Relaxed structures: LiYPtSn

In LiYPtSn, every Sn atom was replaced by Si or Pb. Each began in the structure of LiYPtSn, and the atoms and the lattice relaxed within its symmetry.

LiYPtSn (F-43m), relaxed in LDA (GPAW):
{"group": "F-43m", "cell": {"a": 6.586}, "sites": [["Li", "4a", 0, 0, 0], ["Pt", "4b", 0, 0, 0.5], ["Sn", "4d", 0.25, 0.25, 0.75], ["Y", "4c", 0.25, 0.25, 0.25]]}

LiYPtSn (F-43m), relaxed in r2SCAN-L (VASP):
{"group": "F-43m", "cell": {"a": 6.716}, "sites": [["Li", "4a", 0, 0, 0], ["Pt", "4b", 0, 0, 0.5], ["Sn", "4d", 0.25, 0.25, 0.75], ["Y", "4c", 0.25, 0.25, 0.25]]}

LiYPtSn (F-43m), relaxed in vdW-DF-cx (SIESTA):
{"group": "F-43m", "cell": {"a": 6.691}, "sites": [["Li", "4a", 0, 0, 0], ["Pt", "4b", 0, 0, 0.5], ["Sn", "4d", 0.25, 0.25, 0.75], ["Y", "4c", 0.25, 0.25, 0.25]]}

LiYPtSi (F-43m), relaxed in PBEsol (Quantum ESPRESSO):
{"group": "F-43m", "cell": {"a": 6.382}, "sites": [["Li", "4a", 0, 0, 0], ["Pt", "4b", 0, 0, 0.5], ["Si", "4d", 0.25, 0.25, 0.75], ["Y", "4c", 0.25, 0.25, 0.25]]}

LiYPtSi (F-43m), relaxed in LDA (GPAW):
{"group": "F-43m", "cell": {"a": 6.336}, "sites": [["Li", "4a", 0, 0, 0], ["Pt", "4b", 0, 0, 0.5], ["Si", "4d", 0.25, 0.25, 0.75], ["Y", "4c", 0.25, 0.25, 0.25]]}

LiYPtSi (F-43m), relaxed in MS2 (GPAW):
{"group": "F-43m", "cell": {"a": 6.414}, "sites": [["Li", "4a", 0, 0, 0], ["Pt", "4b", 0, 0, 0.5], ["Si", "4d", 0.25, 0.25, 0.75], ["Y", "4c", 0.25, 0.25, 0.25]]}

LiYPtSi (F-43m), relaxed in r2SCAN-L (VASP):
{"group": "F-43m", "cell": {"a": 6.448}, "sites": [["Li", "4a", 0, 0, 0], ["Pt", "4b", 0, 0, 0.5], ["Si", "4d", 0.25, 0.25, 0.75], ["Y", "4c", 0.25, 0.25, 0.25]]}

LiYPtSi (F-43m), relaxed in vdW-DF-cx (SIESTA):
{"group": "F-43m", "cell": {"a": 6.425}, "sites": [["Li", "4a", 0, 0, 0], ["Pt", "4b", 0, 0, 0.5], ["Si", "4d", 0.25, 0.25, 0.75], ["Y", "4c", 0.25, 0.25, 0.25]]}

LiYPtPb (F-43m), relaxed in PBEsol (Quantum ESPRESSO):
{"group": "F-43m", "cell": {"a": 6.737}, "sites": [["Li", "4a", 0, 0, 0], ["Pb", "4d", 0.25, 0.25, 0.75], ["Pt", "4b", 0, 0, 0.5], ["Y", "4c", 0.25, 0.25, 0.25]]}

LiYPtPb (F-43m), relaxed in LDA (GPAW):
{"group": "F-43m", "cell": {"a": 6.672}, "sites": [["Li", "4a", 0, 0, 0], ["Pb", "4d", 0.25, 0.25, 0.75], ["Pt", "4b", 0, 0, 0.5], ["Y", "4c", 0.25, 0.25, 0.25]]}

LiYPtPb (F-43m), relaxed in MS2 (GPAW):
{"group": "F-43m", "cell": {"a": 6.751}, "sites": [["Li", "4a", 0, 0, 0], ["Pb", "4d", 0.25, 0.25, 0.75], ["Pt", "4b", 0, 0, 0.5], ["Y", "4c", 0.25, 0.25, 0.25]]}

LiYPtPb (F-43m), relaxed in r2SCAN-L (VASP):
{"group": "F-43m", "cell": {"a": 6.82}, "sites": [["Li", "4a", 0, 0, 0], ["Pb", "4d", 0.25, 0.25, 0.75], ["Pt", "4b", 0, 0, 0.5], ["Y", "4c", 0.25, 0.25, 0.25]]}

LiYPtPb (F-43m), relaxed in vdW-DF-cx (SIESTA):
{"group": "F-43m", "cell": {"a": 6.785}, "sites": [["Li", "4a", 0, 0, 0], ["Pb", "4d", 0.25, 0.25, 0.75], ["Pt", "4b", 0, 0, 0.5], ["Y", "4c", 0.25, 0.25, 0.25]]}

LiYPtPb (F-43m), held on the lattice of LiYPtSn, relaxed in r2SCAN (VASP):
{"group": "F-43m", "cell": {"a": 6.704}, "sites": [["Li", "4a", 0, 0, 0], ["Pb", "4d", 0.25, 0.25, 0.75], ["Pt", "4b", 0, 0, 0.5], ["Y", "4c", 0.25, 0.25, 0.25]]}

LiYPtPb (F-43m), held on the lattice of LiYPtSn, relaxed in PBEsol (Quantum ESPRESSO):
{"group": "F-43m", "cell": {"a": 6.644}, "sites": [["Li", "4a", 0, 0, 0], ["Pb", "4d", 0.25, 0.25, 0.75], ["Pt", "4b", 0, 0, 0.5], ["Y", "4c", 0.25, 0.25, 0.25]]}

LiYPtPb (F-43m), held on the lattice of LiYPtSn, relaxed in LDA (GPAW):
{"group": "F-43m", "cell": {"a": 6.586}, "sites": [["Li", "4a", 0, 0, 0], ["Pb", "4d", 0.25, 0.25, 0.75], ["Pt", "4b", 0, 0, 0.5], ["Y", "4c", 0.25, 0.25, 0.25]]}

LiYPtPb (F-43m), held on the lattice of LiYPtSn, relaxed in MS2 (GPAW):
{"group": "F-43m", "cell": {"a": 6.665}, "sites": [["Li", "4a", 0, 0, 0], ["Pb", "4d", 0.25, 0.25, 0.75], ["Pt", "4b", 0, 0, 0.5], ["Y", "4c", 0.25, 0.25, 0.25]]}

LiYPtPb (F-43m), held on the lattice of LiYPtSn, relaxed in r2SCAN-L (VASP):
{"group": "F-43m", "cell": {"a": 6.716}, "sites": [["Li", "4a", 0, 0, 0], ["Pb", "4d", 0.25, 0.25, 0.75], ["Pt", "4b", 0, 0, 0.5], ["Y", "4c", 0.25, 0.25, 0.25]]}

LiYPtPb (F-43m), held on the lattice of LiYPtSn, relaxed in vdW-DF-cx (SIESTA):
{"group": "F-43m", "cell": {"a": 6.691}, "sites": [["Li", "4a", 0, 0, 0], ["Pb", "4d", 0.25, 0.25, 0.75], ["Pt", "4b", 0, 0, 0.5], ["Y", "4c", 0.25, 0.25, 0.25]]}
